Relaxed structures: SrHOF

Shear strain was applied to SrHOF between [1-100] and [11-20]. The strain is the decrease of the right angle between them, in hundredths of a radian. Only the atoms relaxed in the strained cells.

SrHOF (P63mc), relaxed in PBEsol (ABINIT):
{"group": "P6_3mc", "cell": {"a": 4.037, "c": 7.451}, "sites": [["F", "2b", "1/3", "2/3", 0.3104], ["H", "2a", 0, 0, 0.1972], ["O", "2a", 0, 0, 0.0674], ["Sr", "2b", "1/3", "2/3", 0.9675]]}

SrHOF (P63mc), relaxed in LDA (GPAW) (doubtful: it relaxed to a cell whose proportions differ from the given one's by over 8%):
{"group": "P6_3mc", "cell": {"a": 4.01, "c": 6.986}, "sites": [["F", "2b", "1/3", "2/3", 0.3093], ["H", "2a", 0, 0, 0.2079], ["O", "2a", 0, 0, 0.0685], ["Sr", "2b", "1/3", "2/3", 0.957]]}

SrHOF (P63mc), relaxed in WC (SIESTA):
{"group": "P6_3mc", "cell": {"a": 4.063, "c": 7.272}, "sites": [["F", "2b", "1/3", "2/3", 0.3099], ["H", "2a", 0, 0, 0.2029], ["O", "2a", 0, 0, 0.0677], ["Sr", "2b", "1/3", "2/3", 0.9622]]}

SrHOF (P63mc), +1.5% shear strain between [1-100] and [11-20], relaxed in HSE06 (VASP):
{"group": "P2_1", "cell": {"a": 4.042, "b": 7.669, "c": 4.069, "beta": 119.35}, "sites": [["F", "2a", 0.3331, 0.6877, 0.6654], ["H", "2a", 0.0004, 0.8071, 0.9981], ["O", "2a", 0.0002, 0.4322, 0.9971], ["Sr", "2a", 0.3332, 0.0304, 0.6658]]}

SrHOF (P63mc), +1.5% shear strain between [1-100] and [11-20], relaxed in PBEsol (ABINIT):
{"group": "P2_1", "cell": {"a": 4.011, "b": 7.449, "c": 4.038, "beta": 119.35}, "sites": [["F", "2a", 0.333, 0.6897, 0.6666], ["H", "2a", 0.0007, 0.8027, 0.9957], ["O", "2a", 0.0001, 0.4325, 0.9967], ["Sr", "2a", 0.3333, 0.0325, 0.6661]]}

SrHOF (P63mc), +1.5% shear strain between [1-100] and [11-20], relaxed in r2SCAN (VASP):
{"group": "P2_1", "cell": {"a": 4.057, "b": 7.361, "c": 4.083, "beta": 119.35}, "sites": [["F", "2a", 0.3332, 0.6892, 0.6667], ["H", "2a", 0.0004, 0.8002, 0.9955], ["O", "2a", 0.0001, 0.431, 0.9958], ["Sr", "2a", 0.3333, 0.037, 0.667]]}

SrHOF (P63mc), +3% shear strain between [1-100] and [11-20], relaxed in HSE06 (VASP):
{"group": "P2_1", "cell": {"a": 4.016, "b": 7.669, "c": 4.069, "beta": 118.71}, "sites": [["F", "2a", 0.3326, 0.6879, 0.664], ["H", "2a", 0.0008, 0.8071, 0.9961], ["O", "2a", 0.0007, 0.4322, 0.9946], ["Sr", "2a", 0.3329, 0.0303, 0.6645]]}

SrHOF (P63mc), +3% shear strain between [1-100] and [11-20], relaxed in PBEsol (ABINIT):
{"group": "P2_1", "cell": {"a": 3.985, "b": 7.449, "c": 4.038, "beta": 118.71}, "sites": [["F", "2a", 0.3321, 0.6897, 0.6663], ["H", "2a", 0.0024, 0.8028, 0.9915], ["O", "2a", 0.0004, 0.4324, 0.9936], ["Sr", "2a", 0.3333, 0.0325, 0.6653]]}

SrHOF (P63mc), +3% shear strain between [1-100] and [11-20], relaxed in r2SCAN (VASP):
{"group": "P2_1", "cell": {"a": 4.03, "b": 7.361, "c": 4.084, "beta": 118.71}, "sites": [["F", "2a", 0.3326, 0.6892, 0.6665], ["H", "2a", 0.0019, 0.8003, 0.9916], ["O", "2a", 0.0005, 0.4308, 0.9919], ["Sr", "2a", 0.3332, 0.037, 0.6673]]}

SrHOF (P63mc), +3% shear strain between [1-100] and [11-20], relaxed in WC (SIESTA):
{"group": "P2_1", "cell": {"a": 4.009, "b": 7.277, "c": 4.062, "beta": 118.71}, "sites": [["F", "2a", 0.3301, 0.6901, 0.6696], ["H", "2a", 0.0083, 0.7977, 0.9827], ["O", "2a", 0.0001, 0.4317, 0.9912], ["Sr", "2a", 0.334, 0.038, 0.6677]]}

SrHOF (P63mc), +4.5% shear strain between [1-100] and [11-20], relaxed in HSE06 (VASP):
{"group": "P2_1", "cell": {"a": 3.99, "b": 7.669, "c": 4.07, "beta": 118.05}, "sites": [["F", "2a", 0.3316, 0.6881, 0.6622], ["H", "2a", 0.0017, 0.8072, 0.9942], ["O", "2a", 0.0015, 0.4321, 0.9924], ["Sr", "2a", 0.3323, 0.03, 0.6629]]}

SrHOF (P63mc), +4.5% shear strain between [1-100] and [11-20], relaxed in PBEsol (ABINIT):
{"group": "P2_1", "cell": {"a": 3.959, "b": 7.449, "c": 4.039, "beta": 118.05}, "sites": [["F", "2a", 0.3305, 0.6899, 0.6658], ["H", "2a", 0.0052, 0.8029, 0.9878], ["O", "2a", 0.0009, 0.4322, 0.9908], ["Sr", "2a", 0.3332, 0.0324, 0.6644]]}

SrHOF (P63mc), +4.5% shear strain between [1-100] and [11-20], relaxed in r2SCAN (VASP):
{"group": "P2_1", "cell": {"a": 4.004, "b": 7.361, "c": 4.084, "beta": 118.05}, "sites": [["F", "2a", 0.3319, 0.6894, 0.6662], ["H", "2a", 0.0034, 0.8005, 0.9881], ["O", "2a", 0.0013, 0.4305, 0.988], ["Sr", "2a", 0.3329, 0.037, 0.6675]]}

SrHOF (P63mc), +4.5% shear strain between [1-100] and [11-20], relaxed in LDA (GPAW):
{"group": "P2_1", "cell": {"a": 3.932, "b": 6.986, "c": 4.011, "beta": 118.05}, "sites": [["F", "2a", 0.329, 0.6907, 0.6708], ["H", "2a", 0.0122, 0.7931, 0.9767], ["O", "2a", 0.0011, 0.4301, 0.985], ["Sr", "2a", 0.334, 0.0436, 0.6701]]}

SrHOF (P63mc), +4.5% shear strain between [1-100] and [11-20], relaxed in WC (SIESTA):
{"group": "P2_1", "cell": {"a": 3.983, "b": 7.277, "c": 4.063, "beta": 118.05}, "sites": [["F", "2a", 0.3258, 0.69, 0.6722], ["H", "2a", 0.0198, 0.7985, 0.9727], ["O", "2a", 0.0002, 0.9307, 0.0121], ["Sr", "2a", 0.3354, 0.0382, 0.6674]]}
